Relaxed structures: Cd2SSe

One point defect at a time was put into Cd2SSe: S vacancy (site 1 of 2); Se vacancy (site 1 of 2); Cd vacancy (next to 1 S and 3 Se). The perfect cell has 32 atoms. Its lattice was held, and the atoms relaxed.

A neutral S vacancy (site 1 of 2) in Cd2SSe (P3m1), 32-atom cell, relaxed in PBEsol (VASP):
{"group": "P3m1", "cell": {"a": 8.433, "c": 13.761}, "sites": [["Cd", "1a", 0, 0, 0.2497], ["Cd", "1a", 0, 0, 0.8053], ["Cd", "1b", "1/3", "2/3", 0.5032], ["Cd", "1b", "1/3", "2/3", 0.9916], ["Cd", "3d", 0.3219, 0.161, 0.9781], ["Cd", "3d", 0.3281, 0.1641, 0.5181], ["Cd", "3d", 0.5003, 0.0007, 0.7448], ["Cd", "3d", 0.5027, 0.0054, 0.2478], ["S", "1b", "1/3", "2/3", 0.6883], ["S", "3d", 0.0031, 0.5016, 0.9309], ["S", "3d", 0.3184, 0.1592, 0.703], ["Se", "1a", 0, 0, 0.4406], ["Se", "1b", "1/3", "2/3", 0.1838], ["Se", "3d", 0.3294, 0.1647, 0.1726], ["Se", "3d", 0.5036, 0.0071, 0.4414]]}

A neutral Se vacancy (site 1 of 2) in Cd2SSe (P3m1), 32-atom cell, relaxed in PBEsol (VASP):
31
Lattice="8.4332 0 0 -4.2166 7.3034 0 0 0 13.761" pbc="T T T"
Se -0.013 4.959 2.475
Se 2.02 1.239 2.633
Se 6.387 1.239 2.633
Se 4.204 5.216 2.658
Cd 2.16 3.756 3.347
Cd 6.247 3.756 3.347
Cd 4.204 0.067 3.528
Cd -0.013 0.297 4.172
Se -2.005 3.654 6.025
Se 1.979 3.654 6.025
Se 4.204 0.215 6.166
Cd 1.584 1.071 6.705
Cd 6.823 1.071 6.705
Cd -0.013 5.065 7.055
Cd 4.204 4.184 7.176
S 2.032 1.158 9.327
S 6.375 1.158 9.327
S 4.204 4.773 9.589
S -0.013 4.852 9.584
Cd 4.204 0.044 10.209
Cd 2.062 3.537 10.33
Cd 6.345 3.537 10.33
Cd 4.204 7.283 10.306
S 8.42 0.005 12.842
S 4.204 0.067 12.795
S 2.111 3.642 12.889
S 6.296 3.642 12.889
Cd -0.013 4.92 13.58
Cd 2.078 1.204 13.719
Cd 6.33 1.204 13.719
Cd 4.204 4.904 13.733

A neutral Cd vacancy (next to 1 S and 3 Se) in Cd2SSe (P3m1), 32-atom cell, spin-polarized, relaxed in PBEsol (VASP):
{"group": "P3m1", "cell": {"a": 8.433, "c": 13.761}, "sites": [["Cd", "1a", 0, 0, 0.9872], ["Cd", "1c", "2/3", "1/3", 0.2517], ["Cd", "1c", "2/3", "1/3", 0.745], ["Cd", "3d", 0.0002, 0.5001, 0.9884], ["Cd", "3d", 0.0101, 0.5051, 0.508], ["Cd", "3d", 0.1602, 0.3205, 0.7458], ["Cd", "3d", 0.1657, 0.3314, 0.2591], ["S", "1a", 0, 0, 0.682], ["S", "1c", "2/3", "1/3", 0.9324], ["S", "3d", 0.0023, 0.5011, 0.6927], ["S", "3d", 0.1668, 0.3335, 0.9329], ["Se", "1a", 0, 0, 0.1812], ["Se", "1c", "2/3", "1/3", 0.443], ["Se", "3d", 0.0028, 0.5014, 0.1834], ["Se", "3d", 0.1538, 0.3077, 0.4476]]}
